Crystal record: LaAl2SnSi (Cmcm)

This crystal was built from LaAl2Si2 (I4/mmm) by replacing 50% of the Si by Sn in an ordered pattern.

Method
The geometry is from PBEsol (our DFT code, 420 eV cutoff) under symmetry constraints. Values from the hybrid HSE06 (our DFT code), the hybrid HSE12s+SOC (our DFT code) and the machine-learned potential PET-OMat-S follow a separate relaxation.

Computing times, on virtual CPUs of a shared AMD EPYC server
Method | k-points | One run
PBEsol (our DFT code) | 6×5×6 | 31 s on 1 CPU
r2SCAN (our DFT code) | 6×5×6 | 39 s on 1 CPU
mBEEF (VASP) | 6×5×6 | not given
HSE06 (our DFT code) | 6×5×6 | 82 s on 4 CPUs
HSE12s+SOC (our DFT code) | 6×5×6 | 3.9 min on 16 CPUs
PET-OMat-S | n/a | under 1 s on 1 CPU
One run is the wall time to compute the 10-atom cell from scratch, at fixed geometry with those k-points, plus any analysis of its bands, orbitals and charges, which differs between methods.

A machine-learned potential finds that this structure, once disturbed, distorts and gains at least 20 meV per atom. HSE06 tends to make a metal's bands too wide and its moments too large, so a GGA is often nearer to measurement. HSE12s+SOC tends to make a metal's bands too wide and its moments too large, so a GGA is often nearer to measurement. HSE12s is a refit of the screened hybrid HSE06, with more exact exchange of half the range. The density of states is a broadened average over interpolated bands, and can be 20% or more from the value at the Fermi level itself.

Properties
Formation energy (eV/atom): PBEsol gives −0.313, HSE06 gives −0.300, PET-OMat-S gives −0.299
Volume per atom (Å³): PBEsol gives 21.60, HSE06 gives 22.08, HSE12s+SOC gives 22.10, PET-OMat-S gives 22.57
Density of states within 0.4 eV of E_F (states/eV per atom): PBEsol gives 0.62, HSE06 gives 0.51, HSE12s+SOC gives 0.53

It has no band gap in PBEsol. It has none in HSE06 or HSE12s+SOC either. WC in the program GPAW has no result, as it didn't converge within the allowed steps.

Stability
At 0 K, PBEsol finds almost no stiffness against one strain.

Structure
The crystal is orthorhombic (Cmcm). Its primitive cell in extended XYZ format, in Å:
10
Lattice="4.3482 4.3482 0 4.2427 -4.2427 0 -2.1741 -2.1741 -5.855" pbc="T T T"
Al 2.204 -4.16 -2.927
Al 2.039 -0.082 -2.927
Al 4.16 -2.204 -2.927
Al 0.082 -2.039 -2.927
Si 2.121 -2.121 -1.393
Si 0 0 -4.462
Sn 2.174 2.174 -1.352
Sn 4.295 0.053 -4.503
La 0 0 -0.018
La 2.121 -2.121 -5.837